Computed properties of Hf6W3Pd2Au (Cmmm)

This crystal was built from Hf2MoPd (P4/mmm) by replacing Mo by W, then replacing 33.3% of the Pd by Au in an ordered pattern.

Method
The geometry is from r2SCAN (500 eV cutoff) under symmetry constraints. Values from the hybrid HSE06 and PBEsol follow a separate relaxation.

Computing times, on virtual CPUs of a shared AMD EPYC server
Method | k-points | One run
r2SCAN | 7×5×7 | 2.5 min on 1 CPU
PBEsol | 7×5×7 | 94 s on 1 CPU
r2SCAN+D3(BJ) | 7×5×7 | 1.8 min on 1 CPU
HISS | 7×5×7 | 1.8 min on 16 CPUs
HSE06 | 7×5×7 | 88 s on 16 CPUs
One run is the wall time to compute the 12-atom cell from scratch, at fixed geometry with those k-points, plus any analysis of its bands, orbitals and charges, which differs between methods.

HSE06 tends to make a metal's bands too wide and its moments too large, so a GGA is often nearer to measurement. The density of states is a broadened average over interpolated bands, and can be 20% or more from the value at the Fermi level itself.

Properties
Property | r2SCAN | HSE06 | PBEsol
Formation energy (eV/atom) | −0.325 | −0.317 | −0.332
Volume per atom (Å³) | 18.38 | 18.51 | 17.98
Bulk modulus (GPa) | n/a | n/a | 173
Density of states within 0.4 eV of E_F (states/eV per atom) | 0.69 | 0.59 | 0.72
Shear modulus (GPa) | n/a | n/a | 64
Debye temperature from elasticity (K) | n/a | n/a | 258

It has no band gap in r2SCAN, and the states at the Fermi level are mainly Hf d and W d. It has none in HISS or HSE06 either.

Stability
At 0 K, r2SCAN finds no imaginary vibration at the zone centre. Its r2SCAN energy of mixing from Hf2WPd and Hf2WAu in the P4/mmm structure is +4 meV/atom.

Structure
The crystal is orthorhombic (Cmmm). Its primitive cell in extended XYZ format, in Å:
12
Lattice="-4.7152 0 0 0 -6.614 0 2.3576 0 7.0714" pbc="T T T"
W -2.358 0 0
W -2.358 0 4.717
W 0 0 2.354
Au -2.358 -3.307 0
Pd -2.358 -3.307 4.704
Pd 0 -3.307 2.367
Hf 0 -5.036 0
Hf 0 -5.024 4.694
Hf -2.358 -5.024 2.377
Hf 0 -1.579 0
Hf 0 -1.59 4.694
Hf -2.358 -1.59 2.377